Crystal record: Ag3Br2I (I4/mmm)

The starting structure is that of AgBr (Fm-3m), with 1/3 of the Br replaced by I in one ordered arrangement.

How was it computed?
VASP relaxed the cell in PBEsol, with PBE PAW potentials (Br, Ag, I), a 450 eV cutoff, Gaussian smearing of 0.02 eV. A copy was also relaxed with the machine-learned potential PET-MAD-S 1.6.

Spin-orbit coupling is left out of the properties listed below, though the crystal holds I. The formation energy's elemental references include the Br2 molecule and the I2 molecule.

Where are the atoms?
The crystal is tetragonal (I4/mmm). Its primitive cell in extended XYZ format, in Å:
6
Lattice="0 -4.1153 0 -4.1153 0 0 2.0576 -2.0576 -8.5897" pbc="T T T"
Br 0 -4.115 -2.915
Br -2.058 -2.058 -5.674
Ag 0 -4.115 -5.677
Ag 0 0 0
Ag -2.058 -2.058 -2.913
I -2.058 -2.058 0

What is known of its stability?
At 0 K, PBEsol finds a vibration that is very soft or unstable, though PBEsol in the program GPAW finds no imaginary vibration at the zone centre.

What does the calculation predict?
Property | Method and value
Band gap (eV) | PBEsol gives 0.41
Formation energy (eV/atom) | PBEsol gives −0.352, PET-MAD-S 1.6 gives −0.483
Volume per atom (Å³) | PBEsol gives 24.24, PET-MAD-S 1.6 gives 26.04
Bulk modulus (GPa) | PBEsol gives 50, PET-MAD-S 1.6 gives 41
Harmonic-mean electron mass (m_e) | PBEsol gives 0.176

In PBEsol the gap is indirect; the valence edge is mainly I p and Ag d. Local-orbital PBE+D3 in the program SIESTA disagrees on the band gap, giving 0.87 eV.

Computing times, on virtual CPUs of a shared server
Method | k-points | One run
PBEsol (VASP) | 7×7×7 | 66 s on 1 CPU
PET-MAD-S 1.6 | n/a | under 1 s on 1 CPU
One run is the wall time to compute the 6-atom cell from scratch, at fixed geometry with those k-points, plus any analysis of its bands, orbitals and charges, which differs between methods.